Relaxed structures: Cs3MoO3F3

In Cs3MoO3F3, every F atom was replaced by H, Cl or Br. Each began in the structure of Cs3MoO3F3, and the atoms and the lattice relaxed within its symmetry.

Cs3MoO3F3 (R3), relaxed in PBEsol (Quantum ESPRESSO):
{"group": "R3", "cell": {"a": 6.68, "c": 16.268}, "sites": [["Cs", "3a", 0, 0, 0.0017], ["Cs", "3a", 0, 0, 0.2455], ["Cs", "3a", 0, 0, 0.5032], ["F", "9b", 0.1491, 0.7341, 0.331], ["Mo", "3a", 0, 0, 0.7544], ["O", "9b", 0.0657, 0.4787, 0.468]]}

Cs3MoO3F3 (R3), relaxed in r2SCAN (VASP):
{"group": "R3", "cell": {"a": 6.751, "c": 16.4}, "sites": [["Cs", "3a", 0, 0, 0.2455], ["Cs", "3a", 0, 0, 0.5015], ["Cs", "3a", 0, 0, 0.9993], ["F", "9b", 0.1555, 0.7408, 0.3319], ["Mo", "3a", 0, 0, 0.755], ["O", "9b", 0.0672, 0.4863, 0.4683]]}

Cs3MoO3H3 (R3), relaxed in PBEsol (Quantum ESPRESSO):
{"group": "R3", "cell": {"a": 6.533, "c": 15.887}, "sites": [["Cs", "3a", 0, 0, 0.0024], ["Cs", "3a", 0, 0, 0.2501], ["Cs", "3a", 0, 0, 0.4996], ["H", "9b", 0.1964, 0.738, 0.3345], ["Mo", "3a", 0, 0, 0.756], ["O", "9b", 0.0387, 0.4807, 0.4635]]}

Cs3MoO3H3 (R3), relaxed in r2SCAN (VASP):
{"group": "R3", "cell": {"a": 6.627, "c": 16.161}, "sites": [["Cs", "3a", 0, 0, 0.0012], ["Cs", "3a", 0, 0, 0.2489], ["Cs", "3a", 0, 0, 0.4974], ["H", "9b", 0.2039, 0.7488, 0.3362], ["Mo", "3a", 0, 0, 0.7554], ["O", "9b", 0.0426, 0.492, 0.4635]]}

Cs3MoO3Cl3 (R3), unstable to distortion according to a learned potential, relaxed in PBEsol (Quantum ESPRESSO):
{"group": "R3", "cell": {"a": 7.32, "c": 17.552}, "sites": [["Cl", "9b", 0.1399, 0.7719, 0.3369], ["Cs", "3a", 0, 0, 0.2076], ["Cs", "3a", 0, 0, 0.4893], ["Cs", "3a", 0, 0, 0.9802], ["Mo", "3a", 0, 0, 0.7716], ["O", "9b", 0.0661, 0.2413, 0.8143]]}

Cs3MoO3Cl3 (R3), unstable to distortion according to a learned potential, relaxed in r2SCAN (VASP):
{"group": "R3", "cell": {"a": 7.421, "c": 17.799}, "sites": [["Cl", "9b", 0.145, 0.7786, 0.3372], ["Cs", "3a", 0, 0, 0.2061], ["Cs", "3a", 0, 0, 0.4909], ["Cs", "3a", 0, 0, 0.9809], ["Mo", "3a", 0, 0, 0.7714], ["O", "9b", 0.0732, 0.2395, 0.8137]]}

Cs3MoO3Br3 (R3), unstable to distortion according to a learned potential, relaxed in PBEsol (Quantum ESPRESSO):
{"group": "R3", "cell": {"a": 7.525, "c": 18.058}, "sites": [["Br", "9b", 0.1416, 0.7865, 0.3374], ["Cs", "3a", 0, 0, 0.1971], ["Cs", "3a", 0, 0, 0.4929], ["Cs", "3a", 0, 0, 0.9752], ["Mo", "3a", 0, 0, 0.7754], ["O", "9b", 0.0735, 0.2373, 0.8164]]}

Cs3MoO3Br3 (R3), unstable to distortion according to a learned potential, relaxed in r2SCAN (VASP):
{"group": "R3", "cell": {"a": 7.649, "c": 18.296}, "sites": [["Br", "9b", 0.1457, 0.7913, 0.3376], ["Cs", "3a", 0, 0, 0.1956], ["Cs", "3a", 0, 0, 0.4944], ["Cs", "3a", 0, 0, 0.9758], ["Mo", "3a", 0, 0, 0.7754], ["O", "9b", 0.0799, 0.2345, 0.816]]}

Cs3MoO3H3 (R3), held on the lattice of Cs3MoO3F3, relaxed in HSE06 (VASP):
{"group": "R3", "cell": {"a": 6.78, "c": 16.556}, "sites": [["Cs", "3a", 0, 0, 0.0066], ["Cs", "3a", 0, 0, 0.2429], ["Cs", "3a", 0, 0, 0.4999], ["H", "9b", 0.1992, 0.7386, 0.3373], ["Mo", "3a", 0, 0, 0.7549], ["O", "9b", 0.0527, 0.4876, 0.4619]]}

Cs3MoO3H3 (R3), held on the lattice of Cs3MoO3F3, relaxed in PBEsol (Quantum ESPRESSO):
{"group": "R3", "cell": {"a": 6.68, "c": 16.268}, "sites": [["Cs", "3a", 0, 0, 0.0062], ["Cs", "3a", 0, 0, 0.2445], ["Cs", "3a", 0, 0, 0.5008], ["H", "9b", 0.1957, 0.7349, 0.3358], ["Mo", "3a", 0, 0, 0.7556], ["O", "9b", 0.0459, 0.4801, 0.4625]]}

Cs3MoO3H3 (R3), held on the lattice of Cs3MoO3F3, relaxed in r2SCAN (VASP):
{"group": "R3", "cell": {"a": 6.751, "c": 16.394}, "sites": [["Cs", "3a", 0, 0, 0.0035], ["Cs", "3a", 0, 0, 0.2452], ["Cs", "3a", 0, 0, 0.4978], ["H", "9b", 0.2023, 0.7452, 0.3371], ["Mo", "3a", 0, 0, 0.7553], ["O", "9b", 0.0484, 0.4911, 0.463]]}
